Relaxed structures: Ag3In

Shear strain was applied to Ag3In between [110] and [001]. The strain is the decrease of the right angle between them, in hundredths of a radian. Only the atoms relaxed in the strained cells.

Ag3In (Pm-3m), +1.8% shear strain between [110] and [001], relaxed in r2SCAN (our DFT code):
{"group": "C2/m", "cell": {"a": 5.923, "b": 5.923, "c": 4.188, "beta": 91.03}, "sites": [["Ag", "2b", 0, 0.5, 0], ["Ag", "4f", 0.25, 0.25, 0.5], ["In", "2a", 0, 0, 0]]}

Ag3In (Pm-3m), +1.8% shear strain between [110] and [001], relaxed in PBEsol (our DFT code):
{"group": "C2/m", "cell": {"a": 5.855, "b": 5.855, "c": 4.14, "beta": 91.03}, "sites": [["Ag", "2b", 0, 0.5, 0], ["Ag", "4f", 0.25, 0.25, 0.5], ["In", "2a", 0, 0, 0]]}

Ag3In (Pm-3m), +1.8% shear strain between [110] and [001], relaxed in WC (GPAW):
{"group": "C2/m", "cell": {"a": 5.862, "b": 5.862, "c": 4.145, "beta": 91.03}, "sites": [["Ag", "2b", 0, 0.5, 0], ["Ag", "4f", 0.25, 0.25, 0.5], ["In", "2a", 0, 0, 0]]}

Ag3In (Pm-3m), +1.8% shear strain between [110] and [001], relaxed in r2SCAN+rVV10 (our DFT code):
{"group": "C2/m", "cell": {"a": 5.882, "b": 5.882, "c": 4.159, "beta": 91.03}, "sites": [["Ag", "2b", 0, 0.5, 0], ["Ag", "4f", 0.25, 0.25, 0.5], ["In", "2a", 0, 0, 0]]}

Ag3In (Pm-3m), +1.8% shear strain between [110] and [001], relaxed in HSE06 (our DFT code):
{"group": "C2/m", "cell": {"a": 5.954, "b": 5.954, "c": 4.21, "beta": 91.03}, "sites": [["Ag", "2b", 0, 0.5, 0], ["Ag", "4f", 0.25, 0.25, 0.5], ["In", "2a", 0, 0, 0]]}

Ag3In (Pm-3m), +1.8% shear strain between [110] and [001], relaxed in LDA (CP2K):
{"group": "C2/m", "cell": {"a": 5.808, "b": 5.808, "c": 4.107, "beta": 91.03}, "sites": [["Ag", "2b", 0, 0.5, 0], ["Ag", "4f", 0.25, 0.25, 0.5], ["In", "2a", 0, 0, 0]]}

Ag3In (Pm-3m), +3.6% shear strain between [110] and [001], relaxed in r2SCAN (our DFT code):
{"group": "C2/m", "cell": {"a": 5.924, "b": 5.923, "c": 4.189, "beta": 92.06}, "sites": [["Ag", "2b", 0, 0.5, 0], ["Ag", "4f", 0.25, 0.25, 0.5], ["In", "2a", 0, 0, 0]]}

Ag3In (Pm-3m), +3.6% shear strain between [110] and [001], relaxed in PBEsol (our DFT code):
{"group": "C2/m", "cell": {"a": 5.856, "b": 5.855, "c": 4.141, "beta": 92.06}, "sites": [["Ag", "2b", 0, 0.5, 0], ["Ag", "4f", 0.25, 0.25, 0.5], ["In", "2a", 0, 0, 0]]}

Ag3In (Pm-3m), +3.6% shear strain between [110] and [001], relaxed in WC (GPAW):
{"group": "C2/m", "cell": {"a": 5.863, "b": 5.862, "c": 4.146, "beta": 92.06}, "sites": [["Ag", "2b", 0, 0.5, 0], ["Ag", "4f", 0.25, 0.25, 0.5], ["In", "2a", 0, 0, 0]]}

Ag3In (Pm-3m), +3.6% shear strain between [110] and [001], relaxed in r2SCAN+rVV10 (our DFT code):
{"group": "C2/m", "cell": {"a": 5.883, "b": 5.882, "c": 4.16, "beta": 92.06}, "sites": [["Ag", "2b", 0, 0.5, 0], ["Ag", "4f", 0.25, 0.25, 0.5], ["In", "2a", 0, 0, 0]]}

Ag3In (Pm-3m), +3.6% shear strain between [110] and [001], relaxed in HSE06 (our DFT code):
{"group": "C2/m", "cell": {"a": 5.955, "b": 5.954, "c": 4.211, "beta": 92.06}, "sites": [["Ag", "2b", 0, 0.5, 0], ["Ag", "4f", 0.25, 0.25, 0.5], ["In", "2a", 0, 0, 0]]}

Ag3In (Pm-3m), +3.6% shear strain between [110] and [001], relaxed in LDA (CP2K):
{"group": "C2/m", "cell": {"a": 5.809, "b": 5.808, "c": 4.108, "beta": 92.06}, "sites": [["Ag", "2b", 0, 0.5, 0], ["Ag", "4f", 0.25, 0.25, 0.5], ["In", "2a", 0, 0, 0]]}

Ag3In (Pm-3m), +5.4% shear strain between [110] and [001], relaxed in r2SCAN (our DFT code):
{"group": "C2/m", "cell": {"a": 5.925, "b": 5.923, "c": 4.19, "beta": 93.09}, "sites": [["Ag", "2b", 0, 0.5, 0], ["Ag", "4f", 0.25, 0.25, 0.5], ["In", "2a", 0, 0, 0]]}

Ag3In (Pm-3m), +5.4% shear strain between [110] and [001], relaxed in PBEsol (our DFT code):
{"group": "C2/m", "cell": {"a": 5.857, "b": 5.855, "c": 4.141, "beta": 93.09}, "sites": [["Ag", "2b", 0, 0.5, 0], ["Ag", "4f", 0.25, 0.25, 0.5], ["In", "2a", 0, 0, 0]]}

Ag3In (Pm-3m), +5.4% shear strain between [110] and [001], relaxed in WC (GPAW):
{"group": "C2/m", "cell": {"a": 5.864, "b": 5.862, "c": 4.146, "beta": 93.09}, "sites": [["Ag", "2b", 0, 0.5, 0], ["Ag", "4f", 0.25, 0.25, 0.5], ["In", "2a", 0, 0, 0]]}

Ag3In (Pm-3m), +5.4% shear strain between [110] and [001], relaxed in r2SCAN+rVV10 (our DFT code):
{"group": "C2/m", "cell": {"a": 5.884, "b": 5.882, "c": 4.161, "beta": 93.09}, "sites": [["Ag", "2b", 0, 0.5, 0], ["Ag", "4f", 0.25, 0.25, 0.5], ["In", "2a", 0, 0, 0]]}

Ag3In (Pm-3m), +5.4% shear strain between [110] and [001], relaxed in HSE06 (our DFT code):
{"group": "C2/m", "cell": {"a": 5.956, "b": 5.954, "c": 4.212, "beta": 93.09}, "sites": [["Ag", "2b", 0, 0.5, 0], ["Ag", "4f", 0.25, 0.25, 0.5], ["In", "2a", 0, 0, 0]]}

Ag3In (Pm-3m), +5.4% shear strain between [110] and [001], relaxed in LDA (CP2K):
{"group": "C2/m", "cell": {"a": 5.81, "b": 5.808, "c": 4.108, "beta": 93.09}, "sites": [["Ag", "2b", 0, 0.5, 0], ["Ag", "4f", 0.25, 0.25, 0.5], ["In", "2a", 0, 0, 0]]}
